Relaxed structures: Cs2TeI6

In Cs2TeI6, every I atom was replaced by Cl or Br. Each began in the structure of Cs2TeI6, and the atoms and the lattice relaxed within its symmetry.

Cs2TeBr6 (Fm-3m), held on the lattice of Cs2TeI6, relaxed in PBEsol (Quantum ESPRESSO):
{"group": "Fm-3m", "cell": {"a": 11.598}, "sites": [["Br", "24e", 0, 0, 0.235], ["Cs", "8c", 0.25, 0.25, 0.25], ["Te", "4a", 0, 0, 0]]}
